Relaxed structures: MnCoSi

Films of MnCoSi with (010) faces were cut to different thicknesses. Each has the bulk's composition, and bare surfaces. The in-plane lattice was held at the bulk's, and all atoms relaxed.

The (010) surface of MnCoSi (Pnma), 3.6 Å film, spin-polarized, relaxed in PBEsol (GPAW):
12
Lattice="6.8017 0 0 0 5.6233 0 0 0 14.8017" pbc="T T F"
Co 0.811 1.519 6.312
Co 2.59 4.33 6.312
Si 3.11 0.978 6.469
Si 0.29 3.789 6.469
Mn 5.485 0.078 6.798
Mn 4.717 2.89 6.798
Mn 2.085 2.734 8.004
Mn 1.316 5.545 8.004
Si 6.511 1.834 8.333
Si 3.691 4.645 8.333
Co 4.212 1.293 8.49
Co 5.99 4.105 8.49

The (010) surface of MnCoSi (Pnma), 5.4 Å film, spin-polarized, relaxed in PBEsol (GPAW):
18
Lattice="6.8017 0 0 0 5.6233 0 0 0 16.6033" pbc="T T F"
Si 2.736 1.36 6.382
Si 0.665 4.172 6.382
Co 0.514 1.896 6.522
Co 2.886 4.708 6.522
Mn 4.79 2.703 6.585
Mn 5.412 5.514 6.585
Mn 1.383 0.108 8.302
Co 3.846 0.877 8.302
Si 6.097 1.437 8.302
Mn 2.018 2.919 8.302
Co 6.357 3.689 8.302
Si 4.105 4.249 8.302
Mn 4.79 2.703 10.018
Mn 5.412 5.514 10.018
Co 0.514 1.896 10.081
Co 2.886 4.708 10.081
Si 2.736 1.36 10.221
Si 0.665 4.172 10.221

The (010) surface of MnCoSi (Pnma), 7.2 Å film, spin-polarized, relaxed in PBEsol (GPAW):
24
Lattice="6.8017 0 0 0 5.6233 0 0 0 18.405" pbc="T T F"
Si 2.713 1.333 6.352
Si 0.687 4.145 6.352
Co 0.46 1.861 6.56
Mn 4.759 2.694 6.573
Co 2.941 4.672 6.56
Mn 5.443 5.506 6.573
Mn 1.322 0.145 8.202
Mn 2.078 2.957 8.202
Co 3.829 0.86 8.277
Co 6.373 3.671 8.277
Si 5.995 1.444 8.362
Si 4.208 4.255 8.362
Si 2.594 1.368 10.043
Si 0.807 4.18 10.043
Co 0.428 1.952 10.128
Co 2.973 4.764 10.128
Mn 4.723 2.666 10.203
Mn 5.479 5.478 10.203
Mn 1.359 0.118 11.832
Co 3.861 0.951 11.845
Mn 2.042 2.929 11.832
Co 6.341 3.763 11.845
Si 6.114 1.478 12.053
Si 4.088 4.29 12.053
